Relaxed structures from a DFT study of As on Si's site in MoSi2 (P6222)

They can include metastable forms and reference structures, such as a clean host or a free molecule. Learned potentials proposed many of the starting structures, and made any amorphous part.

A periodic cell (AsMo24Si47, net moment 1 μB), relaxed in DD-RSH-CAM:
72
Lattice="0 -7.9397 -6.5772 0 -7.9397 6.5772 -9.1679 0 -6.5772" pbc="T T T"
Si -8.037 -8.595 -10.96
Mo -8.016 -9.92 -8.773
Si -5.707 -8.591 -8.767
Si -8.043 -7.284 -8.775
Mo -5.728 -5.956 -8.766
Si -8.003 -4.63 -8.775
As -9.153 -14.59 -6.584
Si -6.835 -13.189 -6.578
Si -6.86 -10.604 -6.581
Si -4.586 -9.235 -6.58
Mo -6.872 -7.939 -6.575
Mo -2.302 -7.94 -6.573
Si -9.157 -6.648 -6.58
Si -4.574 -6.645 -6.578
Si -6.88 -5.269 -6.584
Mo -9.165 -3.967 -6.573
Mo -4.582 -3.968 -6.566
Si -6.863 -2.671 -6.582
Si -5.708 -15.229 -4.383
Mo -8.01 -13.887 -4.387
Si -5.744 -12.553 -4.374
Si -7.997 -11.268 -4.391
Si -3.415 -11.257 -4.385
Mo -5.722 -9.918 -4.392
Mo -1.15 -9.939 -4.386
Si -8.035 -8.606 -4.401
Si -3.456 -8.596 -4.383
Si -5.709 -7.292 -4.389
Mo -8.02 -5.953 -4.397
Mo -3.43 -5.953 -4.387
Si -5.746 -4.619 -4.385
Si -1.16 -4.622 -4.376
Si -8.002 -3.317 -4.385
Si -3.421 -3.318 -4.38
Mo -5.731 -1.985 -4.386
Si -1.157 -7.316 -4.329
Si -8.012 -7.314 -2.25
Si -3.464 -15.23 -2.192
Mo -1.151 -13.894 -2.199
Si -3.421 -12.559 -2.198
Si -5.755 -11.258 -2.193
Si -1.172 -11.26 -2.189
Mo -8.028 -9.93 -2.202
Mo -3.44 -9.927 -2.187
Si -5.697 -8.602 -2.192
Si -1.124 -8.608 -2.178
Si -3.46 -7.292 -2.188
Mo -5.726 -5.959 -2.2
Mo -1.158 -5.953 -2.178
Si -7.989 -4.615 -2.198
Si -3.413 -4.625 -2.188
Si -5.749 -3.321 -2.192
Si -1.173 -3.322 -2.193
Mo -3.439 -1.988 -2.194
Si -2.333 -13.182 -0.005
Mo 0 -11.899 -0.005
Si -2.28 -10.603 0.002
Si -4.586 -9.242 0.003
Si -0.004 -9.239 -0.007
Mo -6.854 -7.954 -0.004
Mo -2.281 -7.941 0.013
Si -4.569 -6.648 0.001
Si -2.298 -5.272 0.005
Mo -4.574 -3.974 0.004
Si -2.285 -2.67 -0.002
Si -0.006 -1.36 0.002
Mo -1.141 -9.922 2.187
Si -3.451 -8.591 2.196
Si -1.125 -7.289 2.193
Mo -3.441 -5.956 2.194
Si -1.163 -4.622 2.196
Si -1.125 -8.6 4.383

A periodic cell (AsMo24Si47, charge -1), relaxed in DD-RSH-CAM:
72
Lattice="0 -7.9397 -6.5772 0 -7.9397 6.5772 -9.1679 0 -6.5772" pbc="T T T"
Si -8.046 -8.574 -10.971
Mo -8.002 -9.897 -8.783
Si -5.71 -8.577 -8.774
Si -8.037 -7.266 -8.783
Mo -5.724 -5.94 -8.769
Si -8.008 -4.624 -8.784
As -9.154 -14.574 -6.596
Si -6.831 -13.187 -6.587
Si -6.857 -10.59 -6.588
Si -4.583 -9.22 -6.587
Mo -6.871 -7.929 -6.578
Mo -2.317 -7.926 -6.584
Si -9.159 -6.639 -6.586
Si -4.571 -6.632 -6.583
Si -6.881 -5.26 -6.593
Mo -4.584 -3.959 -6.569
Si -6.863 -2.663 -6.592
Si -5.706 -15.217 -4.39
Mo -7.997 -13.857 -4.385
Si -5.746 -12.537 -4.383
Si -7.992 -11.261 -4.4
Si -3.413 -11.245 -4.393
Mo -1.154 -9.954 -4.394
Mo -5.714 -9.898 -4.399
Si -8.036 -8.595 -4.404
Si -3.447 -8.589 -4.392
Si -5.705 -7.285 -4.395
Mo -8.019 -5.946 -4.401
Mo -3.421 -5.94 -4.393
Si -5.745 -4.607 -4.393
Si -1.151 -4.618 -4.382
Si -8.003 -3.304 -4.39
Si -3.42 -3.308 -4.386
Mo -5.728 -1.974 -4.391
Si -1.149 -7.314 -4.334
Si -8.008 -7.307 -2.25
Si -3.463 -15.218 -2.198
Mo -1.15 -13.879 -2.217
Si -3.421 -12.547 -2.203
Si -5.754 -11.245 -2.202
Si -1.168 -11.248 -2.196
Mo -8.039 -9.93 -2.212
Mo -3.437 -9.918 -2.189
Si -5.696 -8.597 -2.2
Si -1.121 -8.602 -2.186
Si -3.456 -7.284 -2.193
Mo -5.717 -5.947 -2.212
Mo -1.168 -5.945 -2.174
Si -7.985 -4.601 -2.203
Si -3.411 -4.616 -2.194
Si -5.744 -3.308 -2.197
Si -1.173 -3.317 -2.199
Mo -3.437 -1.977 -2.2
Si -2.325 -13.169 -0.013
Mo -0.005 -11.868 -0.024
Si -2.28 -10.592 -0.005
Si -4.585 -9.236 -0.005
Si -0.002 -9.231 -0.017
Mo -6.835 -7.966 -0.022
Mo -2.277 -7.931 0.013
Si -4.569 -6.639 -0.007
Si -2.301 -5.267 0
Mo -4.574 -3.97 -0.005
Mo -0.002 -3.96 0
Si -2.289 -2.66 -0.01
Si -0.004 -1.355 0.001
Mo -1.141 -9.912 2.183
Si -3.45 -8.581 2.189
Si -1.121 -7.283 2.19
Mo -3.445 -5.949 2.19
Si -1.164 -4.613 2.19
Si -1.119 -8.59 4.385
